Relaxed structures: HfTi3O8

In HfTi3O8, one O atom in 24 (site 1 of 3) was replaced by N, P or S. All runs used one cell of 36 atoms, in which the atoms and the lattice relaxed.

P substituting for O (site 1 of 3) in HfTi3O8 (C222), 1 in 24, spin-polarized, relaxed in PBEsol (VASP):
36
Lattice="-5.3541 0 5.3872 2.8162 -4.9031 5.5262 2.8162 4.9031 5.5262" pbc="T T T"
Hf -2.684 0.015 2.727
O -1.187 -0.469 4.09
Ti 1.364 2.481 4.071
O 1.429 0.474 4.203
O 2.669 2.954 5.429
Ti 2.801 -4.883 5.52
O 0.093 -2.053 5.48
Ti 0.093 -0.007 5.48
O 0.093 2.05 5.48
O 1.457 -4.412 6.785
O -4.093 -0.498 6.789
O -1.244 0.474 6.757
Ti 1.43 -2.41 6.861
O 1.372 -0.469 6.869
Ti -1.178 2.481 6.889
P -2.584 -2.673 8.174
Hf -2.584 -0.069 8.173
Hf 2.869 0.015 8.233
O -2.584 2.049 8.174
O 2.77 2.103 8.183
O 0.14 2.846 8.22
O 0.232 -2.8 8.303
O 2.862 -2.057 8.266
O -1.075 -0.498 9.558
O 4.338 -0.387 9.582
Ti 1.572 2.493 9.625
O 1.544 0.491 9.701
Ti -1.007 -2.445 9.845
O -1.017 -4.463 9.871
O 0.135 2.093 10.875
O -2.487 -2.81 10.998
Ti 0.201 0.02 10.966
O 0.332 -1.949 11.057
O -1.335 0.44 12.002
Ti -1.346 2.458 12.029
O 1.48 -0.387 12.431

S substituting for O (site 1 of 3) in HfTi3O8 (C222), 1 in 24, relaxed in PBEsol (VASP):
36
Lattice="-5.3719 0 5.3914 2.8041 -4.9042 5.5094 2.8041 4.9042 5.5094" pbc="T T T"
O -1.219 -0.478 4.096
Ti 1.353 2.476 4.066
O 1.403 0.477 4.184
O 2.684 2.93 5.421
Ti 2.783 -4.865 5.496
O 0.079 -2.058 5.47
Ti 0.079 -0.018 5.47
O 0.079 2.052 5.47
O 1.408 -4.424 6.729
O -4.094 -0.506 6.762
O 1.377 -0.478 6.844
O -1.246 0.477 6.756
Ti 1.428 -2.423 6.854
Ti -1.195 2.476 6.875
O 2.674 2.089 8.122
Hf 0.115 -4.887 8.221
S -2.607 -2.516 8.166
Hf -2.607 -0.052 8.166
Hf 2.847 0.017 8.229
O -2.607 2.049 8.166
O 0.107 2.85 8.193
O 0.287 -2.815 8.328
O 2.855 -2.055 8.257
O -1.121 -0.506 9.57
O 4.324 -0.399 9.57
Ti 1.534 2.481 9.596
O 1.554 0.48 9.72
O -1.108 -4.439 9.77
Ti -1.026 -2.448 9.823
O 0.042 2.059 10.773
O 0.278 -1.974 11.029
Ti 0.179 0.039 10.953
O -2.452 -2.845 11.067
Ti -1.384 2.456 12.017
O -1.303 0.465 12.071
O 1.441 -0.399 12.389
